Relaxed structures: InGaAl4Sb6

Biaxial strain was applied to InGaAl4Sb6 in the (0001) plane. Positive strain is tensile. Indices refer to the conventional cell of the ordered crystal (P3m1). The atoms and the rest of the lattice relaxed, so that the only stress is the imposed one.

InGaAl4Sb6 (P3m1), -0.8% biaxial strain in the (0001) plane, relaxed in PBE (VASP):
{"group": "P3m1", "cell": {"a": 4.416, "c": 21.88}, "sites": [["Al", "1a", 0, 0, 0.9946], ["Al", "1b", "1/3", "2/3", 0.6665], ["Al", "1c", "2/3", "1/3", 0.339], ["Al", "1c", "2/3", "1/3", 0.8307], ["Ga", "1a", 0, 0, 0.503], ["In", "1b", "1/3", "2/3", 0.1682], ["Sb", "1a", 0, 0, 0.1172], ["Sb", "1a", 0, 0, 0.626], ["Sb", "1b", "1/3", "2/3", 0.2987], ["Sb", "1b", "1/3", "2/3", 0.7898], ["Sb", "1c", "2/3", "1/3", 0.4623], ["Sb", "1c", "2/3", "1/3", 0.954]]}

InGaAl4Sb6 (P3m1), +0.8% biaxial strain in the (0001) plane, relaxed in PBE (VASP):
{"group": "P3m1", "cell": {"a": 4.488, "c": 21.704}, "sites": [["Al", "1a", 0, 0, 0.9942], ["Al", "1b", "1/3", "2/3", 0.666], ["Al", "1c", "2/3", "1/3", 0.3382], ["Al", "1c", "2/3", "1/3", 0.8303], ["Ga", "1a", 0, 0, 0.5025], ["In", "1b", "1/3", "2/3", 0.1673], ["Sb", "1a", 0, 0, 0.1179], ["Sb", "1a", 0, 0, 0.6266], ["Sb", "1b", "1/3", "2/3", 0.2991], ["Sb", "1b", "1/3", "2/3", 0.7905], ["Sb", "1c", "2/3", "1/3", 0.4626], ["Sb", "1c", "2/3", "1/3", 0.9547]]}

InGaAl4Sb6 (P3m1), +1.6% biaxial strain in the (0001) plane, relaxed in PBE (VASP):
{"group": "P3m1", "cell": {"a": 4.523, "c": 21.619}, "sites": [["Al", "1a", 0, 0, 0.994], ["Al", "1b", "1/3", "2/3", 0.6658], ["Al", "1c", "2/3", "1/3", 0.3379], ["Al", "1c", "2/3", "1/3", 0.8301], ["Ga", "1a", 0, 0, 0.5022], ["In", "1b", "1/3", "2/3", 0.1669], ["Sb", "1a", 0, 0, 0.1183], ["Sb", "1a", 0, 0, 0.6269], ["Sb", "1b", "1/3", "2/3", 0.2993], ["Sb", "1b", "1/3", "2/3", 0.7909], ["Sb", "1c", "2/3", "1/3", 0.4628], ["Sb", "1c", "2/3", "1/3", 0.955]]}

InGaAl4Sb6 (P3m1), +1.6% biaxial strain in the (0001) plane, other dimensions held, relaxed in PBE (VASP):
{"group": "P3m1", "cell": {"a": 4.523, "c": 21.795}, "sites": [["Al", "1a", 0, 0, 0.9942], ["Al", "1b", "1/3", "2/3", 0.666], ["Al", "1c", "2/3", "1/3", 0.3382], ["Al", "1c", "2/3", "1/3", 0.8302], ["Ga", "1a", 0, 0, 0.5024], ["In", "1b", "1/3", "2/3", 0.1671], ["Sb", "1a", 0, 0, 0.1181], ["Sb", "1a", 0, 0, 0.6267], ["Sb", "1b", "1/3", "2/3", 0.2991], ["Sb", "1b", "1/3", "2/3", 0.7906], ["Sb", "1c", "2/3", "1/3", 0.4626], ["Sb", "1c", "2/3", "1/3", 0.9548]]}
